Relaxed structures: InGaSe3

In a sheet of InGaSe3, every Se atom was replaced by S or Te. Each began in the structure of InGaSe3, and the atoms and the in-plane lattice relaxed within its symmetry.

A sheet of InGaSe3, relaxed in PBE (our DFT code):
5
Lattice="3.9856 0 0 -1.9928 3.4517 0 0 0 19.501" pbc="T T F"
Se 1.196 1.611 6.473
Ga 3.189 0.46 7.557
Se 3.189 0.46 9.916
In -0.797 2.761 11.637
Se 1.196 1.611 13.004

A sheet of InGaSe3, relaxed in r2SCAN (our DFT code):
5
Lattice="3.9383 0 0 -1.9691 3.4106 0 0 0 19.501" pbc="T T F"
Se 1.181 1.592 6.514
Ga 3.151 0.455 7.577
Se 3.151 0.455 9.901
In -0.788 2.729 11.621
Se 1.181 1.592 12.974

A sheet of InGaSe3, relaxed in LDA (CP2K):
5
Lattice="3.8843 0 0 -1.9422 3.3639 0 0 0 19.501" pbc="T T F"
Se 1.165 1.57 6.517
Ga 3.107 0.449 7.596
Se 3.107 0.449 9.918
In -0.777 2.691 11.595
Se 1.165 1.57 12.961

A sheet of InGaS3, relaxed in PBE (our DFT code):
5
Lattice="3.8021 0 0 -1.9011 3.2927 0 0 0 19.1761" pbc="T T F"
S 1.141 1.537 6.531
Ga 3.042 0.439 7.512
S 3.042 0.439 9.729
In -0.76 2.634 11.395
S 1.141 1.537 12.659

A sheet of InGaTe3, relaxed in PBE (our DFT code):
5
Lattice="4.2953 0 0 -2.1476 3.7198 0 0 0 20.1031" pbc="T T F"
Te 1.289 1.736 6.483
Ga 3.436 0.496 7.682
Te 3.436 0.496 10.266
In -0.859 2.976 12.094
Te 1.289 1.736 13.602

A sheet of InGaTe3, relaxed in r2SCAN (our DFT code):
5
Lattice="4.2514 0 0 -2.1257 3.6818 0 0 0 20.1031" pbc="T T F"
Te 1.275 1.718 6.522
Ga 3.401 0.491 7.701
Te 3.401 0.491 10.249
In -0.85 2.945 12.079
Te 1.275 1.718 13.575

A sheet of InGaTe3, relaxed in LDA (CP2K):
5
Lattice="4.1829 0 0 -2.0914 3.6225 0 0 0 20.1031" pbc="T T F"
Te 1.255 1.69 6.535
Ga 3.346 0.483 7.726
Te 3.346 0.483 10.266
In -0.837 2.898 12.047
Te 1.255 1.69 13.553

A sheet of InGaS3, held on the lattice of InGaSe3, relaxed in PBE (our DFT code):
5
Lattice="3.9856 0 0 -1.9928 3.4516 0 0 0 19.501" pbc="T T F"
S 1.196 1.611 6.778
Ga 3.188 0.46 7.684
S 3.188 0.46 9.91
In -0.797 2.761 11.518
S 1.196 1.611 12.696
